Relaxed structures: NdNi4Cd

In NdNi4Cd, every Cd atom was replaced by Mg, Ag or In. Each began in the structure of NdNi4Cd, and the atoms and the lattice relaxed within its symmetry.

NdNi4Cd (F-43m), spin-polarized, relaxed in PBEsol:
{"group": "F-43m", "cell": {"a": 6.969}, "sites": [["Cd", "4c", 0.25, 0.25, 0.25], ["Nd", "4a", 0, 0, 0], ["Ni", "16e", 0.124, 0.124, 0.624]]}

NdNi4In (F-43m), held on the lattice of NdNi4Cd, spin-polarized, relaxed in PBEsol:
{"group": "F-43m", "cell": {"a": 6.969}, "sites": [["In", "4c", 0.25, 0.25, 0.25], ["Nd", "4a", 0, 0, 0], ["Ni", "16e", 0.1239, 0.1239, 0.6239]]}
